Y2ScInN4 (Pmmm)

The starting structure is that of ScN (Fm-3m), with 1/2 of the Sc replaced by Y and 1/4 of the Sc replaced by In in one ordered arrangement.

We optimised the atoms and lattice with plane-wave PBE in VASP, keeping the symmetry. We then ran the hybrid r2SCANh (VASP) and all-electron LDA (Elk) on the result. For comparison we relaxed it with the machine-learned potential PET-MAD-S 1.6.

Computing times, on virtual CPUs of a shared server
Method | k-points | One run
PBE (VASP) | 8×6×4 | not given
LDA (Elk) | 8×6×4 | 7 min on 4 CPUs
TPSS (VASP) | 8×6×4 | not given
r2SCANh (VASP) | 4×3×2 | not given
PET-MAD-S 1.6 | n/a | under 1 s on 1 CPU
One run is the wall time to compute the 8-atom cell from scratch, at fixed geometry with those k-points, plus any analysis of its bands, orbitals and charges, which differs between methods.

{"space_group": "Pmmm (No. 47)", "abc_angstrom": [3.39, 4.755, 6.759], "angles": [90, 90, 90], "sites": [["N", "2r", 0, 0.5, 0.2661], ["N", "1d", 0.5, 0, 0.5], ["N", "1b", 0.5, 0, 0], ["Sc", "1h", 0.5, 0.5, 0.5], ["Y", "2q", 0, 0, 0.2511], ["In", "1f", 0.5, 0.5, 0]]}

Y has 6 N at 2.38 to 2.40 Å; Sc has 6 N at 2.32 to 2.38 Å; In has 6 N at 2.38 to 2.47 Å.

Band gap (eV): PBE gives 0.65, r2SCANh gives 1.70, LDA gives 0.55
Formation energy (eV/atom): PBE gives −1.214, PET-MAD-S 1.6 gives −1.500
Volume per atom (Å³): PBE gives 13.62, PET-MAD-S 1.6 gives 13.42
Bulk modulus (GPa): PBE gives 162, PET-MAD-S 1.6 gives 171
Harmonic-mean electron mass (m_e): PBE gives 0.199, LDA gives 0.189
Harmonic-mean hole mass (m_e): PBE gives 0.34, LDA gives 0.31
Shear modulus (GPa): PBE gives 111, PET-MAD-S 1.6 gives 117
Debye temperature from elasticity (K): PBE gives 593, PET-MAD-S 1.6 gives 608

In PBE the gap is direct; the valence edge is mainly N p; the conduction edge is mainly Y d and Sc d.

At 0 K, PBE finds no imaginary vibration at the zone centre.